Orthorhombic Hf2ZrTaO8 from first principles

This crystal was built from Hf2ZrTiO8 (Amm2; itself made from HfO2 by substitution) by replacing Ti by Ta.

We optimised the atoms and lattice with plane-wave PBEsol, keeping the symmetry. For comparison we relaxed it with the machine-learned potential MACE-MPA-0.

Computing times, on virtual CPUs of a shared Intel Xeon (Granite Rapids) server
Method | k-points | One run
PBEsol | 10×6×6 | 2.8 min on 1 CPU
r2SCAN | 10×6×6 | 4.2 min on 1 CPU
MACE-MPA-0 | n/a | under 1 s on 1 CPU
One run is the wall time to compute the 12-atom cell from scratch, at fixed geometry with those k-points, plus any analysis of its bands, orbitals and charges, which differs between methods.

The crystal is orthorhombic (Amm2). Its primitive cell in extended XYZ format, in Å:
12
Lattice="3.565 0 0 0 3.5678 5.1076 0 -3.5678 5.1076" pbc="T T T"
O 0 -1.73 6.619
O 1.783 0 6.072
O 1.783 0 8.678
O 0 1.747 4.084
O 0 1.73 6.619
O 1.783 0 1.068
O 1.783 0 3.626
O 0 -1.747 4.084
Ta 0 0 5.117
Zr 0 0 10.209
Hf 1.783 1.765 2.557
Hf 1.783 -1.765 2.557

At 0 K, MACE-MPA-0 finds it unstable, with imaginary vibration at the zone centre (down to 87i cm⁻¹).

Property | Method and value
Formation energy (eV/atom) | PBEsol gives −3.221, MACE-MPA-0 gives −3.392
Volume per atom (Å³) | PBEsol gives 10.83, MACE-MPA-0 gives 11.23

It has no band gap in PBEsol, and the states at the Fermi level are mainly Ta d.